Computed properties of Y6HfTiO2 (P4/mmm)

This crystal was built from Y3ZrO (Pm-3m) by replacing Zr by Hf, then making a 1 + 1 superlattice of Hf and Ti (110) planes (on the ordered crystal's own axes).

We optimised the atoms and lattice with plane-wave PBEsol in VASP, keeping the symmetry. For comparison we relaxed it with the machine-learned potential MACE-MPA-0.

Computing times, on virtual CPUs of a shared Intel Xeon server
Method | k-points | One run
PBEsol (VASP) | 7×5×5 | not given
r2SCAN (Quantum ESPRESSO) | 7×5×5 | 10 min on 12 CPUs
MACE-MPA-0 | n/a | under 1 s on 1 CPU
PBEsol+DMFT (w2dynamics) | 8×6×6 | not given
One run is the wall time to compute the 10-atom cell from scratch, at fixed geometry with those k-points, plus any analysis of its bands, orbitals and charges, which differs between methods. DMFT's k-points and times are for primitive cells, which can have fewer atoms, and one run covers its bands and all the iterations of its loop.

The density of states is a broadened average over interpolated bands, and can be 20% or more from the value at the Fermi level itself.

The crystal is tetragonal (P4/mmm). Its primitive cell in POSCAR format:
Y6HfTiO2
1.0
4.719 0 0
0 6.7052 0
0 0 6.7052
O Y Ti Hf
2 6 1 1
Direct
0.5 0.5 0
0.5 0 0.5
0.5 0.2492 0.2492
0.5 0.7508 0.7508
0.5 0.7508 0.2492
0.5 0.2492 0.7508
0 0.5 0
0 0 0.5
0 0 0
0 0.5 0.5

At 0 K, MACE-MPA-0 finds a vibration that is very soft or unstable.

Property | Method and value
Formation energy (eV/atom) | PBEsol gives −1.105, MACE-MPA-0 gives −1.096
Volume per atom (Å³) | PBEsol gives 21.22, MACE-MPA-0 gives 22.49
Bulk modulus (GPa) | MACE-MPA-0 gives 78
Density of states within 0.4 eV of E_F (states/eV per atom) | PBEsol gives 1.16

It has no band gap in PBEsol, and the states at the Fermi level are mainly Y d and Ti d. The hybrid HSE06 in the program VASP has no result, as it failed a test of convergence. Dynamical mean-field theory (PBEsol+DMFT in w2dynamics; U = 4.6 eV and J = 0.57 eV on Ti d; a static U of 8 eV on O p) describes the paramagnet at 600 K. Such results depend on U and J, and some true Mott insulators stay metals. The paramagnet is a Fermi liquid. It has a mass enhancement of 1.2 and unscreened d moments of up to 0.9 μB.